Hexagonal MgGd2Al3 from first principles

The starting structure is that of Sr2MgAl3 (P63/mmc), with Sr replaced by Gd.

Method
VASP relaxed the atoms and the lattice in PBE+U, with PBE PAW potentials (Mg, Al, Gd), a 520 eV cutoff, Gaussian smearing of 0.1 eV, U = 6 eV on Gd f and 5×5×3 k-points along the computed cell's own vectors. The spins are collinear and spin–orbit coupling is left out, so no moment has an orbital part. An atom's moment is the part within a sphere round it, so the atoms' moments needn't add up to the cell's. In a test, a search of spin orders like the one below ended with antiparallel spins for three in four known antiferromagnets, and with parallel ones for seven in eight ferromagnets.

Computing times, on virtual CPUs of a shared Intel Xeon server
Method | k-points | Work | Runs | Total CPU time
PBE+U (VASP) | 5×5×3 | 1 cell of 12 atoms, relaxed | 6 | 5.6 h
A total includes any relaxation, mostly from another method's geometry, and further runs for band edges, spin states, other properties or references, whose cells and meshes can differ.

The PBE+U formation energy is against the pure elements, each relaxed by the same method, and has no fitted corrections. In a test on known compounds, such values lay typically 0.05 eV per atom from measured enthalpies, and over 0.18 in one case of ten. It doesn't show whether the crystal is stable against other compounds.

Structure
The crystal is hexagonal, P63/mmc (No. 194), with a = 5.733 Å, c = 9.260 Å. These and the sites are of the conventional cell, and the computed one has 12 atoms.

Element | Site | Position | Spin moment in PBE+U (μB)
Mg | 2a | 0, 0, 0 | 0.01
Al | 6h | 0.3459, 0.1729, 1/4 | −0.01
Gd | 4f | 1/3, 2/3, 0.0701 | 7.06

Results
Net spin moment of the 12-atom cell: PBE+U gives 30.68 μB
Formation energy: PBE+U gives −0.392 eV/atom
Volume: PBE+U gives 21.96 Å³ per atom

In PBE+U the state given has parallel spins, and no gap or one of under 0.1 eV. Its spins started with sizes of 7 μB on Gd. The crystal was first relaxed from a start with parallel spins, and two other patterns of signs were then tried at that geometry. The first state is the one given. The nearest other had antiparallel spins that cancel, and lay 8 meV per atom of Gd above it. So small a difference leaves the true order open. The relaxation kept the symmetry of the atoms and their starting spins. Any distortions of under 0.02 Å were then averaged out.